Relaxed structures: UN2

Films of UN2 with (111) faces were cut to different thicknesses. Each has the bulk's composition, and bare surfaces. The in-plane lattice was held at the bulk's, and all atoms relaxed.

UN2 (Fm-3m), relaxed in HSE06:
{"group": "Fm-3m", "cell": {"a": 5.215}, "sites": [["N", "8c", 0.25, 0.25, 0.25], ["U", "4a", 0, 0, 0]]}

UN2 (Fm-3m), relaxed in LDA+SOC:
{"group": "Fm-3m", "cell": {"a": 5.19}, "sites": [["N", "8c", 0.25, 0.25, 0.25], ["U", "4a", 0, 0, 0]]}

The (111) surface of UN2 (Fm-3m), 9.0 Å film, relaxed in HSE06:
9
Lattice="3.6873 0 0 -1.8437 3.1933 0 0 0 20.5416" pbc="T T F"
N 0 0 6.524
U 1.844 1.064 7.267
N 0 2.129 8.012
N 1.844 1.064 9.516
U 0 2.129 10.271
N 0 0 11.026
N 0 2.129 12.529
U 0 0 13.275
N 1.844 1.064 14.018

The (111) surface of UN2 (Fm-3m), 9.0 Å film, relaxed in PBEsol:
9
Lattice="3.6946 0 0 -1.8473 3.1996 0 0 0 20.5416" pbc="T T F"
N 0 0 6.522
U 1.847 1.067 7.265
N 0 2.133 8.011
N 1.847 1.067 9.513
U 0 2.133 10.271
N 0 0 11.029
N 0 2.133 12.53
U 0 0 13.276
N 1.847 1.067 14.019

The (111) surface of UN2 (Fm-3m), 9.0 Å film, relaxed in r2SCAN:
9
Lattice="3.7221 0 0 -1.861 3.2234 0 0 0 20.5416" pbc="T T F"
N 0 0 6.495
U 1.861 1.074 7.241
N 0 2.149 7.994
N 1.861 1.074 9.507
U 0 2.149 10.271
N 0 0 11.035
N 0 2.149 12.547
U 0 0 13.3
N 1.861 1.074 14.046

The (111) surface of UN2 (Fm-3m), 9.0 Å film, relaxed in LDA+SOC:
9
Lattice="3.67 0 0 -1.835 3.1784 0 0 0 20.5416" pbc="T T F"
N 0 0 6.553
U 1.835 1.059 7.287
N 0 2.119 8.029
N 1.835 1.059 9.518
U 0 2.119 10.271
N 0 0 11.024
N 0 2.119 12.513
U 0 0 13.255
N 1.835 1.059 13.988

The (111) surface of UN2 (Fm-3m), 12.1 Å film, relaxed in HSE06:
12
Lattice="3.6873 0 0 -1.8437 3.1933 0 0 0 23.5582" pbc="T T F"
N 0 0 6.527
U 1.844 1.064 7.27
N 0 2.129 8.016
N 1.844 1.064 9.519
U 0 2.129 10.274
N 0 0 11.027
N 0 2.129 12.531
U 0 0 13.284
N 1.844 1.064 14.039
N 0 0 15.543
U 1.844 1.064 16.288
N 0 2.129 17.031

The (111) surface of UN2 (Fm-3m), 12.1 Å film, relaxed in PBEsol:
12
Lattice="3.6946 0 0 -1.8473 3.1996 0 0 0 23.5582" pbc="T T F"
N 0 0 6.522
U 1.847 1.067 7.265
N 0 2.133 8.011
N 1.847 1.067 9.512
U 0 2.133 10.271
N 0 0 11.024
N 0 2.133 12.534
U 0 0 13.288
N 1.847 1.067 14.046
N 0 0 15.547
U 1.847 1.067 16.293
N 0 2.133 17.036

The (111) surface of UN2 (Fm-3m), 12.1 Å film, relaxed in r2SCAN:
12
Lattice="3.7221 0 0 -1.861 3.2234 0 0 0 23.5582" pbc="T T F"
N 0 0 6.484
U 1.861 1.074 7.23
N 0 2.149 7.983
N 1.861 1.074 9.495
U 0 2.149 10.259
N 0 0 11.019
N 0 2.149 12.539
U 0 0 13.299
N 1.861 1.074 14.063
N 0 0 15.575
U 1.861 1.074 16.328
N 0 2.149 17.074

The (111) surface of UN2 (Fm-3m), 12.1 Å film, relaxed in LDA+SOC:
12
Lattice="3.67 0 0 -1.835 3.1784 0 0 0 23.5582" pbc="T T F"
N 0 0 6.563
U 1.835 1.059 7.296
N 0 2.119 8.039
N 1.835 1.059 9.527
U 0 2.119 10.281
N 0 0 11.029
N 0 2.119 12.529
U 0 0 13.278
N 1.835 1.059 14.031
N 0 0 15.519
U 1.835 1.059 16.262
N 0 2.119 16.995

The (111) surface of UN2 (Fm-3m), 15.1 Å film, relaxed in HSE06:
15
Lattice="3.6873 0 0 -1.8437 3.1933 0 0 0 26.5749" pbc="T T F"
N 0 0 6.531
U 1.844 1.064 7.273
N 0 2.129 8.019
N 1.844 1.064 9.523
U 0 2.129 10.278
N 0 0 11.031
N 0 2.129 12.535
U 0 0 13.287
N 1.844 1.064 14.04
N 0 0 15.544
U 1.844 1.064 16.297
N 0 2.129 17.052
N 1.844 1.064 18.556
U 0 2.129 19.302
N 0 0 20.044

The (111) surface of UN2 (Fm-3m), 15.1 Å film, relaxed in PBEsol:
15
Lattice="3.6946 0 0 -1.8473 3.1996 0 0 0 26.5749" pbc="T T F"
N 0 0 6.523
U 1.847 1.067 7.266
N 0 2.133 8.012
N 1.847 1.067 9.512
U 0 2.133 10.27
N 0 0 11.024
N 0 2.133 12.533
U 0 0 13.287
N 1.847 1.067 14.041
N 0 0 15.55
U 1.847 1.067 16.304
N 0 2.133 17.063
N 1.847 1.067 18.563
U 0 2.133 19.309
N 0 0 20.052

The (111) surface of UN2 (Fm-3m), 15.1 Å film, relaxed in r2SCAN:
15
Lattice="3.7221 0 0 -1.861 3.2234 0 0 0 26.5749" pbc="T T F"
N 0 0 6.473
U 1.861 1.074 7.219
N 0 2.149 7.972
N 1.861 1.074 9.484
U 0 2.149 10.249
N 0 0 11.008
N 0 2.149 12.528
U 0 0 13.287
N 1.861 1.074 14.047
N 0 0 15.567
U 1.861 1.074 16.326
N 0 2.149 17.091
N 1.861 1.074 18.603
U 0 2.149 19.356
N 0 0 20.102

The (111) surface of UN2 (Fm-3m), 15.1 Å film, relaxed in LDA+SOC:
15
Lattice="3.67 0 0 -1.835 3.1784 0 0 0 26.5749" pbc="T T F"
N 0 0 6.573
U 1.835 1.059 7.306
N 0 2.119 8.049
N 1.835 1.059 9.537
U 0 2.119 10.29
N 0 0 11.039
N 0 2.119 12.539
U 0 0 13.287
N 1.835 1.059 14.036
N 0 0 15.536
U 1.835 1.059 16.285
N 0 2.119 17.038
N 1.835 1.059 18.526
U 0 2.119 19.269
N 0 0 20.002

The (111) surface of UN2 (Fm-3m), 18.1 Å film, relaxed in HSE06:
18
Lattice="3.6873 0 0 -1.8437 3.1933 0 0 0 29.5915" pbc="T T F"
N 0 0 6.534
U 1.844 1.064 7.276
N 0 2.129 8.022
N 1.844 1.064 9.526
U 0 2.129 10.281
N 0 0 11.034
N 0 2.129 12.538
U 0 0 13.291
N 1.844 1.064 14.043
N 0 0 15.548
U 1.844 1.064 16.301
N 0 2.129 17.054
N 1.844 1.064 18.558
U 0 2.129 19.31
N 0 0 20.066
N 0 2.129 21.57
U 0 0 22.315
N 1.844 1.064 23.058

The (111) surface of UN2 (Fm-3m), 18.1 Å film, relaxed in PBEsol:
18
Lattice="3.6946 0 0 -1.8473 3.1996 0 0 0 29.5915" pbc="T T F"
N 0 0 6.523
U 1.847 1.067 7.266
N 0 2.133 8.012
N 1.847 1.067 9.512
U 0 2.133 10.27
N 0 0 11.024
N 0 2.133 12.534
U 0 0 13.287
N 1.847 1.067 14.042
N 0 0 15.55
U 1.847 1.067 16.304
N 0 2.133 17.058
N 1.847 1.067 18.567
U 0 2.133 19.321
N 0 0 20.079
N 0 2.133 21.579
U 0 0 22.326
N 1.847 1.067 23.068

The (111) surface of UN2 (Fm-3m), 18.1 Å film, relaxed in r2SCAN:
18
Lattice="3.7221 0 0 -1.861 3.2234 0 0 0 29.5915" pbc="T T F"
N 0 0 6.462
U 1.861 1.074 7.208
N 0 2.149 7.961
N 1.861 1.074 9.473
U 0 2.149 10.237
N 0 0 10.997
N 0 2.149 12.516
U 0 0 13.276
N 1.861 1.074 14.036
N 0 0 15.555
U 1.861 1.074 16.315
N 0 2.149 17.075
N 1.861 1.074 18.594
U 0 2.149 19.354
N 0 0 20.118
N 0 2.149 21.631
U 0 0 22.384
N 1.861 1.074 23.13

The (111) surface of UN2 (Fm-3m), 18.1 Å film, relaxed in LDA+SOC:
18
Lattice="3.67 0 0 -1.835 3.1784 0 0 0 29.5915" pbc="T T F"
N 0 0 6.583
U 1.835 1.059 7.316
N 0 2.119 8.059
N 1.835 1.059 9.547
U 0 2.119 10.3
N 0 0 11.049
N 0 2.119 12.549
U 0 0 13.297
N 1.835 1.059 14.047
N 0 0 15.545
U 1.835 1.059 16.294
N 0 2.119 17.043
N 1.835 1.059 18.542
U 0 2.119 19.291
N 0 0 20.045
N 0 2.119 21.532
U 0 0 22.275
N 1.835 1.059 23.008
